Relaxed structures: Sn3GeSi2

One point defect at a time was put into Sn3GeSi2: Ge-on-Sn antisite (next to 3 Si and 1 Sn); O interstitial. The perfect cell has 24 atoms. Its lattice was held, and the atoms relaxed.

Sn3GeSi2 (P3m1), relaxed in PBEsol (Quantum ESPRESSO):
{"group": "P3m1", "cell": {"a": 4.265, "c": 10.419}, "sites": [["Ge", "1a", 0, 0, 0.2579], ["Si", "1c", "2/3", "1/3", 0.5929], ["Si", "1c", "2/3", "1/3", 0.8177], ["Sn", "1a", 0, 0, 0.5113], ["Sn", "1b", "1/3", "2/3", 0.1708], ["Sn", "1b", "1/3", "2/3", 0.8995]]}

A neutral Ge-on-Sn antisite (next to 3 Si and 1 Sn) in Sn3GeSi2 (P3m1), 24-atom cell, relaxed in PBEsol (Quantum ESPRESSO):
{"group": "P3m1", "cell": {"a": 8.529, "c": 10.419}, "sites": [["Ge", "1a", 0, 0, 0.1023], ["Ge", "1b", "1/3", "2/3", 0.7371], ["Ge", "3d", 0.3301, 0.165, 0.7453], ["Si", "1c", "2/3", "1/3", 0.1839], ["Si", "1c", "2/3", "1/3", 0.41], ["Si", "3d", 0.1598, 0.3197, 0.1779], ["Si", "3d", 0.1651, 0.3302, 0.4034], ["Sn", "1a", 0, 0, 0.843], ["Sn", "1b", "1/3", "2/3", 0.4813], ["Sn", "3d", 0.0003, 0.5002, 0.1007], ["Sn", "3d", 0.0007, 0.5003, 0.8291], ["Sn", "3d", 0.3314, 0.1657, 0.4911]]}

A neutral O interstitial in Sn3GeSi2 (P3m1), 24-atom cell, relaxed in PBEsol (Quantum ESPRESSO):
25
Lattice="8.5293 0 0 -4.2646 7.3866 0 0 0 10.4191" pbc="T T T"
Sn -1.648 6.375 0.85
Sn -0.09 2.6 1.024
Sn 2.383 6.25 1.049
Sn 4.056 2.303 1.07
O 5.712 4.792 1.312
Si 1.901 1.185 1.944
Si 6.345 1.314 1.866
Si 0.277 5.029 1.91
Si 4.227 4.695 1.97
Si 6.43 1.313 4.196
Si 0.009 4.995 4.234
Si 2.126 1.261 4.265
Si 4.228 4.959 4.289
Sn 4.318 0.079 5.032
Sn -0.01 0.049 5.102
Sn 2.102 3.727 5.118
Sn -2.137 3.759 5.09
Ge 0.003 0.07 7.735
Ge 4.364 0.137 7.651
Ge 2.145 3.75 7.747
Ge -2.108 3.784 7.741
Sn -2.036 6.297 8.497
Sn 0.012 2.532 8.638
Sn 4.284 2.553 8.674
Sn 2.151 6.213 8.651
